Relaxed structures: InAlO3

In InAlO3, one In atom in 8 was replaced by Ga, Ge or Cd. All runs used one cell of 40 atoms, in which the atoms and the lattice relaxed.

InAlO3 (R3c), relaxed in LDA (Quantum ESPRESSO):
{"group": "R3c", "cell": {"a": 5.099, "c": 13.192}, "sites": [["Al", "6a", 0, 0, 0.1492], ["In", "6a", 0, 0, 0.3704], ["O", "18b", 0.0113, 0.3998, 0.4101]]}

Ga substituting for In in InAlO3 (R3c), 1 in 8, relaxed in LDA (Quantum ESPRESSO):
{"group": "R3", "cell": {"a": 10.141, "c": 13.198}, "sites": [["Al", "3a", 0, 0, 0.1492], ["Al", "3a", 0, 0, 0.6497], ["Al", "9b", 0.0042, 0.5016, 0.1486], ["Al", "9b", 0.1685, 0.3374, 0.9831], ["Ga", "3a", 0, 0, 0.3589], ["In", "3a", 0, 0, 0.8704], ["In", "9b", 0.0004, 0.5, 0.37], ["In", "9b", 0.1668, 0.3353, 0.2036], ["O", "9b", 0.0316, 0.6716, 0.5761], ["O", "9b", 0.0334, 0.3596, 0.0779], ["O", "9b", 0.0339, 0.859, 0.0774], ["O", "9b", 0.0344, 0.1734, 0.579], ["O", "9b", 0.1374, 0.4664, 0.577], ["O", "9b", 0.1534, 0.6708, 0.075], ["O", "9b", 0.1562, 0.0242, 0.2458], ["O", "9b", 0.1637, 0.1338, 0.7438]]}

Ge substituting for In in InAlO3 (R3c), 1 in 8, relaxed in LDA (Quantum ESPRESSO):
{"group": "R3", "cell": {"a": 10.181, "c": 13.2}, "sites": [["Al", "3a", 0, 0, 0.1475], ["Al", "3a", 0, 0, 0.6488], ["Al", "9b", 0.002, 0.4998, 0.1489], ["Al", "9b", 0.167, 0.3343, 0.9834], ["Ge", "3a", 0, 0, 0.3588], ["In", "3a", 0, 0, 0.87], ["In", "9b", 0.0013, 0.5009, 0.3705], ["In", "9b", 0.1675, 0.832, 0.204], ["O", "9b", 0.033, 0.6717, 0.5761], ["O", "9b", 0.0332, 0.86, 0.0778], ["O", "9b", 0.0336, 0.3594, 0.0778], ["O", "9b", 0.0347, 0.1736, 0.5781], ["O", "9b", 0.1375, 0.4665, 0.5769], ["O", "9b", 0.1448, 0.6709, 0.0746], ["O", "9b", 0.1557, 0.0243, 0.2471], ["O", "9b", 0.1625, 0.1324, 0.7432]]}

Cd substituting for In in InAlO3 (R3c), 1 in 8, spin-polarized, relaxed in LDA (Quantum ESPRESSO):
{"group": "R3", "cell": {"a": 10.209, "c": 13.182}, "sites": [["Al", "3a", 0, 0, 0.1519], ["Al", "3a", 0, 0, 0.6491], ["Al", "9b", 0.1663, 0.8327, 0.4822], ["Al", "9b", 0.1672, 0.3346, 0.9829], ["Cd", "3a", 0, 0, 0.3773], ["In", "3a", 0, 0, 0.8713], ["In", "9b", 0.1664, 0.8329, 0.2039], ["In", "9b", 0.1669, 0.8325, 0.7042], ["O", "9b", 0.033, 0.362, 0.0758], ["O", "9b", 0.0335, 0.1725, 0.5766], ["O", "9b", 0.0337, 0.8633, 0.0762], ["O", "9b", 0.034, 0.6723, 0.5773], ["O", "9b", 0.1317, 0.6737, 0.0773], ["O", "9b", 0.139, 0.4666, 0.5767], ["O", "9b", 0.1598, 0.1333, 0.7436], ["O", "9b", 0.1644, 0.0297, 0.2403]]}
